Relaxed structures: La2ScPt4Ga3

One point defect at a time was put into La2ScPt4Ga3: Pt-on-Ga antisite (8-fold site); Pt vacancy (site 3 of 3); C interstitial. The perfect cell has 30 atoms. Its lattice was held, and the atoms relaxed.

La2ScPt4Ga3 (P-4m2), relaxed in r2SCAN:
{"group": "P-4m2", "cell": {"a": 4.211, "c": 11.291}, "sites": [["Ga", "1b", 0.5, 0.5, 0], ["Ga", "2g", 0, 0.5, 0.3739], ["La", "2g", 0, 0.5, 0.7392], ["Pt", "1c", 0.5, 0.5, 0.5], ["Pt", "1d", 0, 0, 0.5], ["Pt", "2g", 0, 0.5, 0.1482], ["Sc", "1a", 0, 0, 0]]}

La2ScPt4Ga3 (P-4m2), relaxed in PBEsol:
{"group": "P-4m2", "cell": {"a": 4.152, "c": 11.311}, "sites": [["Ga", "1b", 0.5, 0.5, 0], ["Ga", "2g", 0, 0.5, 0.3719], ["La", "2g", 0, 0.5, 0.7397], ["Pt", "1c", 0.5, 0.5, 0.5], ["Pt", "1d", 0, 0, 0.5], ["Pt", "2g", 0, 0.5, 0.1486], ["Sc", "1a", 0, 0, 0]]}

A neutral Pt-on-Ga antisite (8-fold site) in La2ScPt4Ga3 (P-4m2), 30-atom cell, relaxed in r2SCAN:
{"group": "C222", "cell": {"a": 5.956, "b": 17.867, "c": 11.291}, "sites": [["Ga", "4g", 0, 0.1677, 0], ["Ga", "4k", 0.25, 0.25, 0.3677], ["Ga", "8l", 0.2492, 0.4149, 0.6201], ["La", "4k", 0.25, 0.25, 0.7466], ["La", "8l", 0.249, 0.4179, 0.2631], ["Pt", "2b", 0, 0.5, 0], ["Pt", "2c", 0, 0.5, 0.5], ["Pt", "2d", 0, 0, 0.5], ["Pt", "4h", 0, 0.1694, 0.5], ["Pt", "4h", 0, 0.3301, 0.5], ["Pt", "4k", 0.25, 0.25, 0.1409], ["Pt", "8l", 0.23, 0.0865, 0.8424], ["Sc", "2a", 0, 0, 0], ["Sc", "4g", 0, 0.3437, 0]]}

A neutral Pt-on-Ga antisite (8-fold site) in La2ScPt4Ga3 (P-4m2), 30-atom cell, relaxed in PBEsol:
{"group": "C222", "cell": {"a": 5.872, "b": 17.617, "c": 11.311}, "sites": [["Ga", "4g", 0, 0.1677, 0], ["Ga", "4k", 0.25, 0.25, 0.3667], ["Ga", "8l", 0.2496, 0.4152, 0.6231], ["La", "4k", 0.25, 0.25, 0.7464], ["La", "8l", 0.2487, 0.4179, 0.2616], ["Pt", "2b", 0, 0.5, 0], ["Pt", "2c", 0, 0.5, 0.5], ["Pt", "2d", 0, 0, 0.5], ["Pt", "4h", 0, 0.169, 0.5], ["Pt", "4h", 0, 0.3307, 0.5], ["Pt", "4k", 0.25, 0.25, 0.1424], ["Pt", "8l", 0.2313, 0.0865, 0.843], ["Sc", "2a", 0, 0, 0], ["Sc", "4g", 0, 0.3429, 0]]}

A neutral Pt vacancy (site 3 of 3) in La2ScPt4Ga3 (P-4m2), 30-atom cell, relaxed in r2SCAN:
29
Lattice="4.2112 4.2112 0 -8.4224 4.2112 0 0 0 11.2914" pbc="T T T"
Sc -0.008 0.03 0.008
Sc 0.008 4.182 0.008
Ga -2.114 2.109 0.063
Ga -6.309 6.314 0.063
Pt -6.312 4.165 1.658
Pt 2.106 4.211 1.679
Pt -2.11 4.258 1.658
La 0 2.106 2.938
La -4.228 2.114 2.965
La -4.194 6.308 2.965
Ga -6.315 4.216 4.216
Ga -2.107 4.206 4.216
Ga 2.106 4.211 4.23
Pt -2.099 2.111 5.648
Pt 2.099 2.101 5.648
Pt -4.211 4.211 5.647
Pt -0.007 4.222 5.636
Pt -4.205 8.411 5.636
Pt -2.106 6.317 5.667
Ga -4.192 2.114 7.083
Ga 0 2.106 7.068
Ga -4.231 6.308 7.083
La -6.318 4.165 8.332
La 2.106 4.211 8.273
La -2.104 4.258 8.332
Pt 0.103 6.259 9.632
Pt -4.314 6.375 9.632
Ga -2.106 6.317 11.218
Sc -4.211 4.211 11.263

A neutral Pt vacancy (site 3 of 3) in La2ScPt4Ga3 (P-4m2), 30-atom cell, relaxed in PBEsol:
29
Lattice="4.1524 4.1524 0 -8.3048 4.1524 0 0 0 11.3111" pbc="T T T"
Ga -2.074 2.08 0.05
Ga 2.074 2.073 0.05
Pt -6.228 4.1 1.666
Pt -2.076 4.205 1.666
Pt 2.076 4.152 1.687
La 0 2.076 2.922
La -4.163 2.083 2.963
La -4.142 6.222 2.963
Ga -2.072 4.147 4.203
Ga -6.232 4.158 4.203
Ga 2.076 4.152 4.217
Pt 0.003 0.003 5.661
Pt -2.057 2.08 5.664
Pt 2.057 2.072 5.664
Pt -0.003 4.149 5.661
Pt -4.152 4.152 5.657
Pt -2.076 6.229 5.671
Ga -4.13 2.08 7.108
Ga -4.174 6.224 7.108
Ga 0 2.076 7.159
La 2.076 4.152 8.302
La -6.225 4.103 8.352
La -2.08 4.201 8.352
Pt -4.058 2.03 9.637
Pt -4.247 6.274 9.637
Ga -2.076 6.229 11.235
Sc -0.01 0.037 11.301
Sc 0.01 4.116 11.301
Sc -4.152 4.152 11.287

A neutral C interstitial in La2ScPt4Ga3 (P-4m2), 30-atom cell, relaxed in r2SCAN:
31
Lattice="4.2112 4.2112 0 -8.4224 4.2112 0 0 0 11.2914" pbc="T T T"
Sc 0.049 0.089 0.088
Sc -4.26 4.122 0.088
Ga 2.127 2.148 0.231
C -4.211 6.317 0.169
Ga -2.127 6.274 0.231
Pt -2.064 4.057 1.705
Pt 2.064 4.365 1.705
Pt -6.317 4.211 1.804
La -4.211 6.317 2.855
La 0.013 2.149 3.014
La -0.013 6.273 3.014
Ga -2.122 4.18 4.233
Ga 2.122 4.242 4.233
Ga -6.317 4.211 4.296
Pt 2.085 2.141 5.627
Pt 0 4.211 5.633
Pt -2.085 6.282 5.627
Pt -0.013 0.048 5.663
Pt -2.106 2.106 5.701
Pt -4.198 4.163 5.663
Ga -4.211 6.317 6.945
Ga 0.011 2.149 7.093
Ga -0.011 6.273 7.093
La -6.317 4.211 8.268
La -2.159 4.207 8.363
La 2.159 4.215 8.363
Pt -4.211 6.317 9.398
Pt 0.071 2.118 9.622
Pt -0.071 6.304 9.622
Ga -2.106 2.106 11.195
Sc 0 4.211 11.28

A neutral C interstitial in La2ScPt4Ga3 (P-4m2), 30-atom cell, relaxed in PBEsol:
31
Lattice="4.1524 4.1524 0 -8.3048 4.1524 0 0 0 11.3111" pbc="T T T"
Sc 0.049 0.097 0.075
Sc -4.201 4.055 0.075
Ga 2.086 2.134 0.225
C -4.152 6.229 0.219
Ga -2.086 6.17 0.225
Pt -2.034 3.954 1.705
Pt 2.034 4.351 1.705
Pt -6.229 4.152 1.796
La -4.152 6.229 2.831
La 0.035 2.119 3.024
La -0.035 6.185 3.024
Ga -2.104 4.121 4.212
Ga 2.104 4.184 4.212
Ga -6.229 4.152 4.27
Pt 2.074 2.108 5.639
Pt 0 4.152 5.636
Pt -2.074 6.197 5.639
Pt -0.006 0.032 5.681
Pt -2.076 2.076 5.703
Pt -4.146 4.121 5.681
Ga -4.152 6.229 7.03
Ga 0.021 2.116 7.115
Ga -0.021 6.189 7.115
La -6.229 4.152 8.303
La -2.129 4.14 8.382
La 2.129 4.165 8.382
Pt -4.152 6.229 9.472
Pt 0.086 2.101 9.623
Pt -0.086 6.204 9.623
Ga -2.076 2.076 11.173
Sc 0 4.152 11.302
